Tetragonal V9Ge2Si from first principles

The starting structure is that of V9GaGeSi (Pmm2), with Ga replaced by Ge.

VASP relaxed the atoms and the lattice in PBE, with PBE PAW potentials (Si, V_pv, Ge_d), a 520 eV cutoff, Gaussian smearing of 0.1 eV and 6×6×2 k-points along the computed cell's own vectors. The spins are collinear and spin–orbit coupling is left out, so no moment has an orbital part. An atom's moment is the part within a sphere round it, so the atoms' moments needn't add up to the cell's.

Computing times, on virtual CPUs of a shared server
Method | k-points | Work | Runs | Total CPU time
PBE (VASP) | 6×6×2 | 1 cell of 24 atoms, relaxed | 2 | 2.5 h
A total includes any relaxation, mostly from another method's geometry, and further runs for band edges, spin states, other properties or references, whose cells and meshes can differ.

The PBE formation energy is against the pure elements, each relaxed by the same method, and has no fitted corrections. In a test on known compounds, such values lay typically 0.05 eV per atom from measured enthalpies, and over 0.18 in one case of ten. It doesn't show whether the crystal is stable against other compounds.

Net spin moment of the 24-atom cell: PBE gives 0.02 μB
Formation energy: PBE gives −0.377 eV/atom
Volume: PBE gives 13.35 Å³ per atom

In PBE the state given has no atom with a moment of 0.1 μB or more, and no gap or one of under 0.1 eV. Its spins started with sizes of 2.5 μB on V. The crystal was relaxed from a start with parallel spins. No antiparallel start was tried, and one might keep its moments. The relaxation kept the symmetry of the atoms and their starting spins. Any distortions of under 0.02 Å were then averaged out. The crystal started in the space group Pmm2 and ended in P-4m2.

The crystal is tetragonal (P-4m2). Its 24-atom cell in fractional coordinates:
a, b, c = 4.746, 4.746, 14.227 Å; α, β, γ = 90°, 90°, 90°
Si 0.5 0.5 0.1663
Si 0 0 0.0004
V 0.5 0 0.7524
V 0.5 0 0.4143
V 0.5 0 0.0833
V 0.2442 0.5 0.0031
V 0.2514 0.5 0.6669
V 0.2535 0.5 0.3298
V 0 0.7535 0.8368
V 0 0.7514 0.4998
V 0 0.7442 0.1636
V 0.5 0 0.9191
V 0.5 0 0.5833
V 0.5 0 0.2476
V 0.7558 0.5 0.0031
V 0.7486 0.5 0.6669
V 0.7465 0.5 0.3298
V 0 0.2465 0.8368
V 0 0.2486 0.4998
V 0 0.2558 0.1636
Ge 0.5 0.5 0.835
Ge 0.5 0.5 0.4987
Ge 0 0 0.6679
Ge 0 0 0.3317

Spin moments in μB, in the same order of atoms:
PBE: 0.00 0.00 0.00 0.00 0.00 0.00 0.00 0.00 0.00 0.00 0.00 0.00 0.00 0.00 0.00 0.00 0.00 0.00 0.00 0.00 0.00 0.00 0.00 0.00